Relaxed structures: ScVSi2

Biaxial strain was applied to ScVSi2 in the (001) plane. Positive strain is tensile. Indices refer to the conventional cell of the ordered crystal (Pmn21). The atoms and the rest of the lattice relaxed, so that the only stress is the imposed one.

ScVSi2 (Pmn21), -2% biaxial strain in the (001) plane, relaxed in PBE (Quantum ESPRESSO):
{"group": "Pmn2_1", "cell": {"a": 3.548, "b": 6.619, "c": 5.117}, "sites": [["Sc", "2a", 0, 0.5785, 0.1247], ["Si", "2a", 0, 0.1841, 0.8536], ["Si", "2a", 0, 0.7302, 0.6431], ["V", "2a", 0, 0.0713, 0.3786]]}

ScVSi2 (Pmn21), -1% biaxial strain in the (001) plane, relaxed in PBE (Quantum ESPRESSO):
{"group": "Pmn2_1", "cell": {"a": 3.584, "b": 6.687, "c": 5.084}, "sites": [["Sc", "2a", 0, 0.577, 0.1261], ["Si", "2a", 0, 0.1847, 0.853], ["Si", "2a", 0, 0.7312, 0.6437], ["V", "2a", 0, 0.0694, 0.3772]]}

ScVSi2 (Pmn21), +1% biaxial strain in the (001) plane, relaxed in PBE (Quantum ESPRESSO):
{"group": "Pmn2_1", "cell": {"a": 3.657, "b": 6.822, "c": 5.024}, "sites": [["Sc", "2a", 0, 0.5742, 0.1287], ["Si", "2a", 0, 0.1854, 0.8517], ["Si", "2a", 0, 0.7335, 0.6447], ["V", "2a", 0, 0.0658, 0.3749]]}

ScVSi2 (Pmn21), +2% biaxial strain in the (001) plane, relaxed in PBE (Quantum ESPRESSO):
{"group": "Pmn2_1", "cell": {"a": 3.693, "b": 6.889, "c": 4.996}, "sites": [["Sc", "2a", 0, 0.5729, 0.1299], ["Si", "2a", 0, 0.1856, 0.8511], ["Si", "2a", 0, 0.7348, 0.6452], ["V", "2a", 0, 0.0641, 0.3738]]}

ScVSi2 (Pmn21), +2% biaxial strain in the (001) plane, other dimensions held, relaxed in PBE (Quantum ESPRESSO):
{"group": "Pmn2_1", "cell": {"a": 3.693, "b": 6.889, "c": 5.053}, "sites": [["Sc", "2a", 0, 0.5745, 0.1288], ["Si", "2a", 0, 0.1849, 0.8519], ["Si", "2a", 0, 0.7342, 0.6444], ["V", "2a", 0, 0.0651, 0.3748]]}
